Relaxed structures: Al4PAs2Sb

Films of Al4PAs2Sb with (100) faces were cut to different thicknesses. Each has the bulk's composition, and bare surfaces. Indices refer to the conventional cell of the ordered crystal (I-42m). On the tetragonal axes of the simpler crystal in which P and Sb aren't told apart, (100) is of the type {110}. The in-plane lattice was held at the bulk's, and all atoms relaxed.

Al4PAs2Sb (I-42m), relaxed in HSE06 (our DFT code):
{"group": "I-42m", "cell": {"a": 5.754, "c": 11.46}, "sites": [["Al", "8i", 0.2317, 0.2317, 0.8726], ["As", "4d", 0, 0.5, 0.25], ["P", "2a", 0, 0, 0], ["Sb", "2b", 0, 0, 0.5]]}

Al4PAs2Sb (I-42m), relaxed in SG4 (VASP):
{"group": "I-42m", "cell": {"a": 5.737, "c": 11.416}, "sites": [["Al", "8i", 0.2306, 0.2306, 0.8724], ["As", "4d", 0, 0.5, 0.25], ["P", "2a", 0, 0, 0], ["Sb", "2b", 0, 0, 0.5]]}

The (100) surface of Al4PAs2Sb (I-42m), 5.7 Å film, relaxed in HSE06 (our DFT code):
16
Lattice="11.4602 0 0 0 5.7543 0 0 0 18.5322" pbc="T T F"
Sb 0 2.877 7.328
As 3.023 0 7.765
As 8.437 0 7.765
P 5.73 2.877 8.05
Al 1.439 1.417 9.14
Al 10.021 1.417 9.14
Al 1.439 4.338 9.14
Al 10.021 4.338 9.14
Al 4.291 1.461 9.392
Al 7.17 1.461 9.392
Al 4.291 4.294 9.392
Al 7.17 4.294 9.392
P 0 0 10.482
As 2.707 2.877 10.768
As 8.753 2.877 10.768
Sb 5.73 0 11.204

The (100) surface of Al4PAs2Sb (I-42m), 5.7 Å film, relaxed in PBEsol (our DFT code):
16
Lattice="11.4405 0 0 0 5.7466 0 0 0 18.5322" pbc="T T F"
Sb 0 2.873 7.326
As 3.012 0 7.751
As 8.428 0 7.751
P 5.72 2.873 8.029
Al 1.437 1.416 9.147
Al 10.004 1.416 9.147
Al 1.437 4.331 9.147
Al 10.004 4.331 9.147
Al 4.284 1.457 9.385
Al 7.157 1.458 9.385
Al 4.284 4.289 9.385
Al 7.157 4.289 9.385
P 0 0 10.503
As 2.708 2.873 10.781
As 8.733 2.873 10.781
Sb 5.72 0 11.206

The (100) surface of Al4PAs2Sb (I-42m), 5.7 Å film, relaxed in r2SCAN (our DFT code):
16
Lattice="11.4638 0 0 0 5.7553 0 0 0 18.5322" pbc="T T F"
Sb 0 2.878 7.315
As 3.031 0 7.772
As 8.433 0 7.772
P 5.732 2.878 8.065
Al 1.44 1.418 9.13
Al 10.024 1.418 9.13
Al 1.44 4.338 9.13
Al 10.024 4.338 9.13
Al 4.292 1.46 9.402
Al 7.172 1.46 9.402
Al 4.292 4.295 9.402
Al 7.172 4.295 9.402
P 0 0 10.467
As 2.701 2.878 10.76
As 8.763 2.878 10.76
Sb 5.732 0 11.217

The (100) surface of Al4PAs2Sb (I-42m), 5.7 Å film, relaxed in SG4 (VASP):
16
Lattice="11.4161 0 0 0 5.7367 0 0 0 18.5322" pbc="T T F"
Sb 0 2.868 7.318
As 3.002 0 7.74
As 8.414 0 7.74
P 5.708 2.868 8.019
Al 1.433 1.413 9.153
Al 9.983 1.413 9.153
Al 1.433 4.323 9.153
Al 9.983 4.323 9.153
Al 4.275 1.455 9.38
Al 7.141 1.455 9.38
Al 4.275 4.282 9.38
Al 7.141 4.282 9.38
P 0 0 10.513
As 2.706 2.868 10.792
As 8.71 2.868 10.792
Sb 5.708 0 11.215

The (100) surface of Al4PAs2Sb (I-42m), 8.6 Å film, relaxed in HSE06 (our DFT code):
24
Lattice="11.4602 0 0 0 5.7543 0 0 0 21.4055" pbc="T T F"
Al 6.733 0.795 7.376
Al 4.727 4.959 7.376
Sb 0 2.877 7.553
As 2.585 0.258 7.777
As 8.875 5.496 7.777
P 5.73 2.877 7.943
Al 4.131 1.573 9.206
Al 7.329 4.181 9.206
Al 10.079 1.326 9.286
Al 1.382 4.429 9.286
P 0 0 10.703
Sb 5.73 0 10.703
As 2.733 2.877 10.703
As 8.728 2.877 10.703
Al 1.382 1.326 12.12
Al 10.079 4.429 12.12
Al 7.329 1.573 12.199
Al 4.131 4.181 12.199
P 5.73 2.877 13.463
As 8.875 0.258 13.629
As 2.585 5.496 13.629
Sb 0 2.877 13.853
Al 4.727 0.795 14.03
Al 6.733 4.959 14.03

The (100) surface of Al4PAs2Sb (I-42m), 8.6 Å film, relaxed in PBEsol (our DFT code):
24
Lattice="11.4405 0 0 0 5.7466 0 0 0 21.4055" pbc="T T F"
Al 6.74 0.78 7.459
Sb 0 2.873 7.548
Al 4.701 4.966 7.459
As 2.543 0.282 7.776
As 8.898 5.465 7.776
P 5.72 2.873 7.952
Al 4.111 1.578 9.2
Al 7.329 4.168 9.2
Al 10.081 1.333 9.28
Al 1.36 4.413 9.28
P 0 0 10.703
Sb 5.72 0 10.703
As 2.719 2.873 10.703
As 8.722 2.873 10.703
Al 1.36 1.333 12.126
Al 10.081 4.413 12.126
Al 7.329 1.578 12.206
Al 4.111 4.168 12.206
P 5.72 2.873 13.453
As 8.898 0.282 13.63
As 2.543 5.465 13.63
Al 4.701 0.78 13.947
Sb 0 2.873 13.857
Al 6.74 4.966 13.947

The (100) surface of Al4PAs2Sb (I-42m), 8.6 Å film, relaxed in r2SCAN (our DFT code):
24
Lattice="11.4638 0 0 0 5.7553 0 0 0 21.4055" pbc="T T F"
Al 6.734 0.796 7.369
Al 4.73 4.96 7.369
Sb 0 2.878 7.547
As 2.591 0.248 7.783
As 8.873 5.507 7.783
P 5.732 2.878 7.935
Al 4.133 1.572 9.198
Al 7.331 4.183 9.198
Al 10.089 1.335 9.284
Al 1.375 4.42 9.284
P 0 0 10.703
Sb 5.732 0 10.703
As 2.74 2.878 10.703
As 8.723 2.878 10.703
Al 1.375 1.335 12.122
Al 10.089 4.42 12.122
Al 7.331 1.572 12.207
Al 4.133 4.183 12.207
P 5.732 2.878 13.471
As 8.873 0.248 13.622
As 2.591 5.507 13.622
Sb 0 2.878 13.858
Al 4.73 0.796 14.037
Al 6.734 4.96 14.037

The (100) surface of Al4PAs2Sb (I-42m), 8.6 Å film, relaxed in SG4 (VASP):
24
Lattice="11.4161 0 0 0 5.7367 0 0 0 21.4055" pbc="T T F"
Al 6.735 0.774 7.537
Al 4.681 4.962 7.537
Sb 0 2.868 7.551
As 2.517 0.297 7.768
As 8.899 5.44 7.768
P 5.708 2.868 7.965
Al 4.09 1.586 9.198
Al 7.326 4.151 9.198
Al 10.061 1.324 9.281
Al 1.355 4.413 9.281
P 0 0 10.703
Sb 5.708 0 10.703
As 2.701 2.868 10.703
As 8.716 2.868 10.703
Al 1.355 1.324 12.124
Al 10.061 4.413 12.124
Al 7.326 1.586 12.208
Al 4.09 4.151 12.208
P 5.708 2.868 13.441
As 8.899 0.297 13.638
As 2.517 5.44 13.638
Al 4.681 0.774 13.868
Sb 0 2.868 13.855
Al 6.735 4.962 13.868

The (100) surface of Al4PAs2Sb (I-42m), 11.5 Å film, relaxed in HSE06 (our DFT code):
32
Lattice="11.4602 0 0 0 5.7543 0 0 0 24.2789" pbc="T T F"
Al 6.74 0.783 7.385
Al 4.72 4.972 7.385
Sb 0 2.877 7.573
As 2.568 0.292 7.788
As 8.892 5.462 7.788
P 5.73 2.877 7.921
Al 4.127 1.603 9.208
Al 7.333 4.152 9.208
Al 10.064 1.317 9.291
Al 1.396 4.437 9.291
Sb 5.73 0 10.645
P 0 0 10.715
As 8.668 2.8 10.738
As 2.792 2.955 10.738
Al 1.45 1.343 12.039
Al 10.01 4.411 12.039
Al 7.18 1.534 12.24
Al 4.28 4.221 12.24
As 2.938 0.077 13.541
As 8.522 5.677 13.541
Sb 0 2.877 13.634
P 5.73 2.877 13.564
Al 4.334 1.56 14.988
Al 7.126 4.195 14.988
Al 9.857 1.274 15.071
Al 1.603 4.48 15.071
P 0 0 16.358
As 8.298 2.585 16.49
As 3.162 3.169 16.49
Sb 5.73 0 16.706
Al 1.01 2.095 16.894
Al 10.45 3.66 16.894

The (100) surface of Al4PAs2Sb (I-42m), 11.5 Å film, relaxed in PBEsol (our DFT code):
32
Lattice="11.4405 0 0 0 5.7466 0 0 0 24.2789" pbc="T T F"
Al 6.746 0.765 7.461
Al 4.694 4.982 7.461
Sb 0 2.873 7.567
As 2.524 0.328 7.794
As 8.916 5.419 7.794
P 5.72 2.873 7.922
Al 4.114 1.613 9.209
Al 7.327 4.134 9.209
Al 10.066 1.318 9.284
Al 1.375 4.428 9.284
Sb 5.72 0 10.643
P 0 0 10.723
As 8.659 2.779 10.743
As 2.782 2.967 10.743
Al 1.45 1.342 12.032
Al 9.991 4.405 12.032
Al 7.17 1.531 12.247
Al 4.271 4.215 12.247
As 2.939 0.094 13.536
As 8.502 5.652 13.536
Sb 0 2.873 13.635
P 5.72 2.873 13.556
Al 4.346 1.555 14.994
Al 7.095 4.192 14.994
Al 9.834 1.261 15.07
Al 1.607 4.486 15.07
P 0 0 16.357
As 8.244 2.546 16.485
As 3.196 3.201 16.485
Sb 5.72 0 16.712
Al 1.026 2.109 16.818
Al 10.414 3.638 16.818

The (100) surface of Al4PAs2Sb (I-42m), 11.5 Å film, relaxed in r2SCAN (our DFT code):
32
Lattice="11.4638 0 0 0 5.7553 0 0 0 24.2789" pbc="T T F"
Al 6.74 0.787 7.373
Al 4.724 4.968 7.373
Sb 0 2.878 7.56
As 2.577 0.276 7.795
As 8.886 5.479 7.795
P 5.732 2.878 7.915
Al 4.134 1.595 9.202
Al 7.33 4.16 9.202
Al 10.077 1.331 9.285
Al 1.387 4.424 9.285
P 0 0 10.713
Sb 5.732 0 10.659
As 8.667 2.807 10.733
As 2.796 2.948 10.733
Al 1.457 1.337 12.035
Al 10.007 4.419 12.035
Al 7.189 1.541 12.243
Al 4.275 4.214 12.243
As 2.936 0.07 13.546
As 8.528 5.685 13.546
Sb 0 2.878 13.62
P 5.732 2.878 13.566
Al 4.345 1.547 14.993
Al 7.119 4.209 14.993
Al 9.866 1.282 15.077
Al 1.598 4.473 15.077
P 0 0 16.363
As 8.309 2.601 16.484
As 3.154 3.154 16.484
Sb 5.732 0 16.719
Al 1.008 2.091 16.906
Al 10.456 3.665 16.906

The (100) surface of Al4PAs2Sb (I-42m), 11.5 Å film, relaxed in SG4 (VASP):
32
Lattice="11.4161 0 0 0 5.7367 0 0 0 24.2789" pbc="T T F"
Al 6.74 0.753 7.539
Al 4.676 4.984 7.539
Sb 0 2.868 7.573
As 2.499 0.358 7.79
As 8.917 5.379 7.79
P 5.708 2.868 7.921
Al 4.1 1.626 9.213
Al 7.316 4.111 9.213
Al 10.041 1.301 9.285
Al 1.375 4.436 9.285
Sb 5.708 0 10.644
P 0 0 10.725
As 8.644 2.757 10.749
As 2.772 2.979 10.749
Al 1.446 1.34 12.02
Al 9.97 4.397 12.02
Al 7.154 1.528 12.259
Al 4.262 4.208 12.259
As 2.936 0.111 13.53
As 8.48 5.626 13.53
Sb 0 2.868 13.635
P 5.708 2.868 13.554
Al 4.333 1.567 14.994
Al 7.083 4.169 14.994
Al 9.808 1.242 15.065
Al 1.608 4.494 15.065
P 0 0 16.358
As 8.207 2.511 16.489
As 3.209 3.226 16.489
Sb 5.708 0 16.706
Al 1.032 2.116 16.74
Al 10.384 3.621 16.74

The (100) surface of Al4PAs2Sb (I-42m), 14.4 Å film, relaxed in HSE06 (our DFT code):
40
Lattice="11.4602 0 0 0 5.7543 0 0 0 27.1522" pbc="T T F"
Al 6.74 0.787 7.364
Al 4.72 4.968 7.364
Sb 0 2.877 7.569
As 2.575 0.279 7.788
As 8.886 5.476 7.788
P 5.73 2.877 7.905
Al 4.14 1.594 9.198
Al 7.32 4.16 9.198
Al 10.059 1.332 9.292
Al 1.401 4.423 9.292
P 0 0 10.695
Sb 5.73 0 10.66
As 8.654 2.824 10.733
As 2.806 2.93 10.733
Al 1.451 1.326 12.034
Al 10.01 4.429 12.034
Al 7.193 1.537 12.24
Al 4.267 4.217 12.24
As 2.876 0 13.576
As 8.584 0 13.576
Sb 0 2.877 13.576
P 5.73 2.877 13.576
Al 4.267 1.537 14.912
Al 7.193 4.217 14.912
Al 10.01 1.326 15.118
Al 1.451 4.429 15.118
As 2.806 2.824 16.419
As 8.654 2.93 16.419
P 0 0 16.457
Sb 5.73 0 16.492
Al 1.401 1.332 17.86
Al 10.059 4.423 17.86
Al 7.32 1.594 17.955
Al 4.14 4.16 17.955
P 5.73 2.877 19.247
As 8.886 0.279 19.364
As 2.575 5.476 19.364
Sb 0 2.877 19.584
Al 4.72 0.787 19.788
Al 6.74 4.968 19.788

The (100) surface of Al4PAs2Sb (I-42m), 14.4 Å film, relaxed in PBEsol (our DFT code):
40
Lattice="11.4405 0 0 0 5.7466 0 0 0 27.1522" pbc="T T F"
Al 6.746 0.77 7.435
Al 4.694 4.977 7.435
Sb 0 2.873 7.567
As 2.53 0.309 7.795
As 8.911 5.437 7.795
P 5.72 2.873 7.902
Al 4.127 1.601 9.195
Al 7.313 4.145 9.195
Al 10.062 1.335 9.293
Al 1.379 4.412 9.293
P 0 0 10.709
Sb 5.72 0 10.657
As 8.642 2.812 10.738
As 2.799 2.935 10.738
Al 1.453 1.321 12.035
Al 9.988 4.425 12.035
Al 7.18 1.538 12.244
Al 4.26 4.209 12.244
As 2.877 0 13.576
As 8.564 0 13.576
Sb 0 2.873 13.576
P 5.72 2.873 13.576
Al 4.26 1.538 14.909
Al 7.18 4.209 14.909
Al 9.988 1.321 15.117
Al 1.453 4.425 15.117
P 0 0 16.443
As 2.799 2.812 16.414
As 8.642 2.935 16.414
Sb 5.72 0 16.495
Al 1.379 1.335 17.86
Al 10.062 4.412 17.86
Al 7.313 1.601 17.957
Al 4.127 4.145 17.957
P 5.72 2.873 19.25
As 8.911 0.309 19.357
As 2.53 5.437 19.357
Sb 0 2.873 19.585
Al 4.694 0.77 19.717
Al 6.746 4.977 19.717

The (100) surface of Al4PAs2Sb (I-42m), 14.4 Å film, relaxed in r2SCAN (our DFT code):
40
Lattice="11.4638 0 0 0 5.7553 0 0 0 27.1522" pbc="T T F"
Al 6.74 0.79 7.35
Al 4.724 4.965 7.35
Sb 0 2.878 7.556
As 2.583 0.265 7.794
As 8.881 5.49 7.794
P 5.732 2.878 7.899
Al 4.145 1.589 9.192
Al 7.319 4.167 9.192
Al 10.072 1.343 9.286
Al 1.392 4.412 9.286
P 0 0 10.694
Sb 5.732 0 10.67
As 8.655 2.829 10.729
As 2.809 2.926 10.729
Al 1.453 1.325 12.032
Al 10.011 4.431 12.032
Al 7.201 1.54 12.242
Al 4.263 4.215 12.242
As 2.875 0 13.576
As 8.589 0 13.576
Sb 0 2.878 13.576
P 5.732 2.878 13.576
Al 4.263 1.54 14.91
Al 7.201 4.215 14.91
Al 10.011 1.325 15.121
Al 1.453 4.431 15.121
As 2.809 2.829 16.423
As 8.655 2.926 16.423
P 0 0 16.458
Sb 5.732 0 16.482
Al 1.392 1.343 17.866
Al 10.072 4.412 17.866
Al 7.319 1.589 17.96
Al 4.145 4.167 17.96
P 5.732 2.878 19.253
As 8.881 0.265 19.358
As 2.583 5.49 19.358
Sb 0 2.878 19.596
Al 4.724 0.79 19.802
Al 6.74 4.965 19.802

The (100) surface of Al4PAs2Sb (I-42m), 14.4 Å film, relaxed in SG4 (VASP):
40
Lattice="11.4161 0 0 0 5.7367 0 0 0 27.1522" pbc="T T F"
Al 6.738 0.759 7.498
Al 4.678 4.978 7.498
Sb 0 2.868 7.575
As 2.502 0.329 7.794
As 8.914 5.408 7.794
P 5.708 2.868 7.902
Al 4.115 1.608 9.195
Al 7.301 4.128 9.195
Al 10.039 1.324 9.302
Al 1.377 4.413 9.302
P 0 0 10.717
Sb 5.708 0 10.658
As 8.625 2.802 10.744
As 2.791 2.935 10.744
Al 1.452 1.314 12.033
Al 9.964 4.422 12.033
Al 7.164 1.54 12.25
Al 4.253 4.197 12.25
As 2.874 0 13.576
As 8.542 0 13.576
Sb 0 2.868 13.576
P 5.708 2.868 13.576
Al 4.253 1.54 14.902
Al 7.164 4.197 14.902
Al 9.964 1.314 15.119
Al 1.452 4.422 15.119
P 0 0 16.435
As 2.791 2.802 16.408
As 8.625 2.935 16.408
Sb 5.708 0 16.494
Al 1.377 1.324 17.85
Al 10.039 4.413 17.85
Al 7.301 1.608 17.958
Al 4.115 4.128 17.958
P 5.708 2.868 19.25
As 8.914 0.329 19.358
As 2.502 5.408 19.358
Sb 0 2.868 19.578
Al 4.678 0.759 19.654
Al 6.738 4.978 19.654
